Relaxed structures: Al2O3

In Al2O3, one Al atom in 12 (4-fold site) was replaced by Ga, Zr or Ce. All runs used one cell of 30 atoms, in which the atoms and the lattice relaxed.

Ga substituting for Al (4-fold site) in Al2O3 (C2/m), 1 in 12, relaxed in PBE (VASP):
30
Lattice="-1.3838 -2.9496 5.5187 -4.6007 -1.4745 -5.5197 5.9845 -4.4241 0.0013" pbc="T T T"
O 0.965 -4.422 -4.098
Al -3.133 -2.944 -3.775
O -1.294 -2.95 -3.15
O 2.673 -5.894 -2.385
O -3.308 -4.431 -2.395
Al -1.449 -4.436 -1.768
Al -1.456 -1.461 -1.751
O 0.413 -7.376 -1.416
O 0.414 -4.427 -1.42
Al 1.362 -5.902 -1.125
Al -4.617 -4.422 -1.129
Al 1.353 -2.947 -1.132
O -1.787 -2.952 -0.665
O -1.764 -5.897 -0.606
O 4.211 -4.424 -0.585
O 1.776 -5.908 0.603
O -4.205 -4.414 0.599
O 1.754 -2.951 0.598
Al -1.366 -5.91 1.12
Al 4.621 -4.413 1.135
Ga -1.362 -2.949 1.124
O -0.38 -4.483 1.433
O -0.378 -1.418 1.436
Al 1.463 -4.43 1.748
Al 1.439 -7.373 1.752
O 3.308 -4.425 2.387
O -2.714 -2.947 2.437
O 1.292 -5.896 3.142
Al 3.142 -5.902 3.788
O -0.973 -4.418 4.102

Zr substituting for Al (4-fold site) in Al2O3 (C2/m), 1 in 12, spin-polarized, relaxed in PBE (VASP):
30
Lattice="-1.4459 -2.9489 5.69 -4.5135 -1.4689 -5.6155 5.9649 -4.4252 -0.0715" pbc="T T T"
O 0.98 -4.418 -4.237
Al -3.04 -2.955 -3.854
O -1.215 -2.946 -3.28
O 2.653 -5.895 -2.491
O -3.246 -4.447 -2.45
Al -1.368 -4.464 -1.903
Al -1.43 -1.42 -1.78
O 0.455 -7.383 -1.424
O 0.472 -4.435 -1.446
Al 1.413 -5.913 -1.134
Al -4.507 -4.407 -1.099
Al 1.381 -2.934 -1.149
O -1.782 -2.966 -0.899
O -1.722 -5.876 -0.627
O 4.178 -4.438 -0.595
O 1.87 -5.973 0.636
O 1.796 -2.953 0.587
O -4.07 -4.33 0.685
Al -1.374 -5.866 1.129
Al 4.59 -4.467 1.133
Zr -1.766 -2.955 1.058
O -0.334 -4.467 1.432
O -0.327 -1.446 1.454
Al 1.454 -4.411 1.786
Al 1.311 -7.361 1.895
O 3.293 -4.435 2.433
O 3.108 -7.34 2.679
O 1.209 -5.868 3.233
Al 3.063 -5.912 3.946
O -0.998 -4.39 4.257

Ce substituting for Al (4-fold site) in Al2O3 (C2/m), 1 in 12, spin-polarized, relaxed in PBE (VASP):
30
Lattice="-1.4273 -2.9374 5.6104 -4.5931 -1.5914 -5.639 6.0544 -4.5752 -0.1188" pbc="T T T"
O 1.077 -4.672 -4.284
Al -3.056 -3.116 -3.954
O -1.273 -3.326 -3.527
O 2.729 -6.048 -2.489
O -3.331 -4.585 -2.525
Al -1.422 -4.573 -2.025
Al -1.55 -1.324 -1.65
O 0.449 -4.577 -1.573
O 0.458 -7.597 -1.542
Al 1.288 -3.007 -1.274
Al 1.391 -6.081 -1.239
Al -4.585 -4.494 -1.172
O -1.706 -3.018 -1.036
O -1.699 -6.043 -0.758
O 4.23 -4.517 -0.557
O 1.88 -6.143 0.516
O 1.52 -3.075 0.519
O -4.103 -4.46 0.583
Al -1.327 -6.199 0.965
Al 4.695 -4.518 1.146
Ce -1.361 -3.079 1.108
O -0.272 -4.909 1.434
O -0.244 -1.243 1.518
Al 1.446 -7.604 1.712
Al 1.503 -4.639 1.696
O 3.318 -4.541 2.329
O 3.146 -7.466 2.584
O 1.281 -5.939 3.203
Al 3.107 -5.988 3.828
O -1.024 -4.357 4.134
